Crystal record: MoGeSi (P21/m)

The starting structure is that of MoGe2 (Pnma), with 1/2 of the Ge replaced by Si in one ordered arrangement.

Method
Quantum ESPRESSO relaxed the cell in PBE, with SPMS 1.0 norm-conserving PBE pseudopotentials, cutoffs of 50 Ry for the orbitals and 200 Ry for the density, and Gaussian smearing of 0.1 eV. A copy was also relaxed with the machine-learned potential PET-OMat-S.

Computing times, on virtual CPUs of a shared server
Method | k-points | One run
PBE (Quantum ESPRESSO) | 5×10×4 | 3.8 min on 8 CPUs
PET-OMat-S | n/a | under 1 s on 1 CPU
One run is the wall time to compute the 12-atom cell from scratch, at fixed geometry with those k-points, plus any analysis of its bands, orbitals and charges, which differs between methods.

The density of states is a broadened average over interpolated bands, and can be 20% or more from the value at the Fermi level itself.

Structure
data_MoGeSi
_symmetry_space_group_name_H-M 'P21/m'
_symmetry_Int_Tables_number 11
_cell_length_a 6.239
_cell_length_b 3.409
_cell_length_c 8.548
_cell_angle_alpha 90
_cell_angle_beta 90.24
_cell_angle_gamma 90
loop_
_atom_site_label
_atom_site_fract_x
_atom_site_fract_y
_atom_site_fract_z
Si1 0.0685 0.75 0.6197
Si2 0.3661 0.25 0.5381
Ge1 0.4402 0.25 0.1366
Ge2 0.1376 0.75 0.0408
Mo1 0.2454 0.25 0.8199
Mo2 0.2484 0.75 0.3342

Properties
Formation energy (eV/atom): PBE gives −0.307, PET-OMat-S gives −0.255
Volume per atom (Å³): PBE gives 15.15, PET-OMat-S gives 15.18
Bulk modulus (GPa): PET-OMat-S gives 164
Density of states within 0.4 eV of E_F (states/eV per atom): PBE gives 0.13

It has no band gap in PBE, and the states at the Fermi level are mainly Mo d.

Stability
At 0 K, PET-OMat-S finds no imaginary vibration in a supercell of 24 atoms.